Crystal record: Nb4CoIr3 (I4/mmm)

This crystal was derived from NbIr (P4/mmm) by replacing 25% of the Ir by Co in an ordered pattern.

How was it computed?
Our DFT code relaxed the cell in r2SCAN, with our DFT code's soft PAW datasets, plane waves to 500 eV, Gaussian smearing of 0.1 eV. A copy was also relaxed with the hybrid HSE06 (our DFT code) and PBEsol (our DFT code).

Computing times, on virtual CPUs of a shared AMD EPYC server
Method | k-points | One run
r2SCAN (our DFT code) | 9×9×9 | 67 s on 1 CPU
PBEsol (our DFT code) | 9×9×9 | 43 s on 1 CPU
r2SCAN (our DFT code, second run) | 9×9×9 | 36 s on 1 CPU
HSE06 (our DFT code) | 7×7×7 | 32 s on 8 CPUs
HSE12s (our DFT code) | 7×7×7 | 38 s on 8 CPUs
RPA@r2SCAN (VASP) | n/a | not given
One run is the wall time to compute the 8-atom cell from scratch, at fixed geometry with those k-points, plus any analysis of its bands, orbitals and charges, which differs between methods. The RPA's time for a cell covers about twenty starts of its program, on the primitive cell and several k-meshes, which count as one run.

The properties listed below are for a state with no moment on Co. HSE06 tends to make a metal's bands too wide and its moments too large, so a GGA is often nearer to measurement. The density of states is a broadened average over interpolated bands, and can be 20% or more from the value at the Fermi level itself.

Where are the atoms?
data_Nb4CoIr3
_symmetry_space_group_name_H-M 'I4/mmm'
_symmetry_Int_Tables_number 139
_cell_length_a 5.682
_cell_length_b 5.682
_cell_length_c 7.649
_cell_angle_alpha 90
_cell_angle_beta 90
_cell_angle_gamma 90
loop_
_atom_site_label
_atom_site_fract_x
_atom_site_fract_y
_atom_site_fract_z
Nb1 0.25 0.25 0.25
Co1 0 0 0.5
Ir1 0 0.5 0
Ir2 0 0 0

What is known of its stability?
At 0 K, r2SCAN finds no imaginary vibration at the zone centre. Its r2SCAN energy of mixing from NbIr and NbCo in the P4/mmm structure is +12 meV/atom. The RPA's numerical error is about 5 meV per atom in a crystal with a clear gap and 15 in one without, or at times three times that, so it doesn't resolve smaller differences. Its formation energies count from magnetic elements whose own energies can be 0.1 to 0.2 eV per atom off. In RPA@r2SCAN (VASP), at the r2SCAN geometry, this crystal's formation energy from the elements is −0.424 eV/atom, and its energy of mixing from NbIr and NbCo in the P4/mmm structure is 10.5 meV/atom.

What does the calculation predict?
Property | r2SCAN | HSE06 | PBEsol
Formation energy (eV/atom) | −0.412 | −0.404 | −0.405
Volume per atom (Å³) | 15.43 | 15.24 | 15.16
Bulk modulus (GPa) | n/a | 270 | 267
Density of states within 0.4 eV of E_F (states/eV per atom) | 0.87 | 0.70 | 0.91
Shear modulus (GPa) | n/a | n/a | 103
Debye temperature from elasticity (K) | n/a | n/a | 368

It has no band gap in r2SCAN. It has none in HSE06 or HSE12s either.